CsAuSe2O8 (P-1)

CsAuSe2O8 was derived from RbAuS2O8 (P-1) by replacing S by Se, then replacing Rb by Cs.

How was it computed?
The geometry is from r2SCAN (our DFT code, 500 eV cutoff) under symmetry constraints. Single-point runs followed with the hybrid HSE06 (VASP). Values from PBEsol (our DFT code) follow a separate relaxation.

Computing times, on virtual CPUs of a shared AMD EPYC server
Method | k-points | One run
r2SCAN (our DFT code) | 6×5×3 | 1.9 min on 1 CPU
PBEsol (our DFT code) | 6×5×3 | 69 s on 1 CPU
r2SCAN+D3(BJ)-ATM (our DFT code) | 6×5×3 | 54 s on 1 CPU
TASK (VASP) | 6×5×3 | not given
PBE0 (our DFT code) | 4×3×2 | 88 s on 1 CPU
HSE06 (VASP) | 4×3×2 | not given
HSE06+BSE (VASP) | 6×5×3 | not given
One run is the wall time to compute the 12-atom cell from scratch, at fixed geometry with those k-points, plus any analysis of its bands, orbitals and charges, which differs between methods. The time of a method with +BSE in its name includes its semilocal bands and screening, but not the run whose gap it borrows.

A machine-learned potential finds that this structure, once disturbed, distorts and gains at least 12 meV per atom.

Where are the atoms?
{"space_group": "P-1 (No. 2)", "abc_angstrom": [4.354, 5.369, 9.462], "angles": [76.79, 89.07, 74.85], "sites": [["O", "2i", 0.7993, 0.2615, 0.4227], ["O", "2i", 0.2206, 0.5953, 0.3175], ["O", "2i", 0.678, 0.547, 0.1351], ["O", "2i", 0.4662, 0.1084, 0.248], ["Se", "2i", 0.5455, 0.3725, 0.2722], ["Cs", "1a", 0, 0, 0], ["Au", "1g", 0, 0.5, 0.5]]}

What is known of its stability?
At 0 K, r2SCAN finds no imaginary vibration at the zone centre, though the machine-learned potential MACE-MPA-0+D3(BJ) finds a vibration that is very soft or unstable.

What does the calculation predict?
Property | Method and value
Band gap (eV) | r2SCAN gives 2.37, HSE06 gives 3.62, PBEsol gives 2.08
Formation energy (eV/atom) | r2SCAN gives −0.787, PBEsol gives −0.773
Volume per atom (Å³) | r2SCAN gives 17.30, PBEsol gives 17.85
Mean static permittivity | r2SCAN gives 6.0, PBEsol gives 6.6

In r2SCAN the gap is indirect; the valence edge is mainly O p; the conduction edge is mainly O p and Au d. Excitons were added by the Bethe-Salpeter equation (HSE06+BSE, in VASP), on r2SCAN bands moved rigidly to the gap of HSE06. In tests, such excitons' binding energies lay 10 to 90% above those of published calculations. The ions are held still. In a polar crystal their screening weakens the real binding, at times severalfold if it is well under 1 eV. HSE06's gap is often 1 to 3 eV too narrow in a wide-gap crystal, and about 1 eV in a thin film, which puts the excitons too low by as much, and an index up to 15% too high. In HSE06+BSE, the lowest direct exciton's binding energy is 2.45 eV and the lowest bright exciton's energy is 2.79 eV. The binding energy counts from the smallest direct gap, and that exciton is dark or weak.